Crystal record: ZrTaMo6 (Amm2)

This crystal was modelled from ZrTaNb6 (Amm2) by replacing Nb by Mo.

How was it computed?
We optimised the atoms and lattice with plane-wave r2SCAN, keeping the symmetry. For comparison we relaxed it with PBEsol and the machine-learned potential MACE-MPA-0.

Computing times, on virtual CPUs of a shared AMD EPYC server
Method | k-points | One run
r2SCAN | 8×7×7 | 85 s on 1 CPU
PBEsol | 8×7×7 | 54 s on 1 CPU
r2SCAN+SOC | 8×7×7 | 1.9 min on 2 CPUs
HSE06 | 7×6×6 | 1.7 min on 6 CPUs
HSEsol | 7×6×6 | 1.7 min on 6 CPUs
MACE-MPA-0 | n/a | under 1 s on 1 CPU
One run is the wall time to compute the 8-atom cell from scratch, at fixed geometry with those k-points, plus any analysis of its bands, orbitals and charges, which differs between methods.

The density of states is a broadened average over interpolated bands, and can be 20% or more from the value at the Fermi level itself.

What does the calculation predict?
Property | r2SCAN | PBEsol | MACE-MPA-0
Formation energy (eV/atom) | −0.050 | −0.062 | −0.049
Volume per atom (Å³) | 16.47 | 16.11 | 16.66
Bulk modulus (GPa) | 233 | 240 | 269
Density of states at E_F (states/eV per atom) | 0.49 | 0.50 | n/a
Shear modulus (GPa) | 88 | 96 | 89
Debye temperature from elasticity (K) | 376 | 391 | 381

It has no band gap in r2SCAN, and the states at the Fermi level are mainly Mo d. It has none in HSE06 or HSEsol either. With 11×10×10 k-points in place of 8×7×7, r2SCAN gives a density of states at E_F of 0.53 states/eV per atom.

What is known of its stability?
At 0 K, PBEsol finds no imaginary vibration at the zone centre.

Where are the atoms?
The crystal is orthorhombic (Amm2). Its primitive cell in JSON:
{"lattice_angstrom": [[4.5231, 0.0, 0.0], [0.0, 3.2084, 4.5399], [0.0, -3.2084, 4.5399]], "species": ["Zr", "Mo", "Mo", "Mo", "Mo", "Mo", "Mo", "Ta"], "fractional": [[0.0, 0.0038, 0.0038], [0.0, 0.5059, 0.5059], [0.5, 0.2557, 0.2557], [0.0, 0.0082, 0.5008], [0.0, 0.5008, 0.0082], [0.5, 0.2617, 0.7476], [0.5, 0.7476, 0.2617], [0.5, 0.7543, 0.7543]]}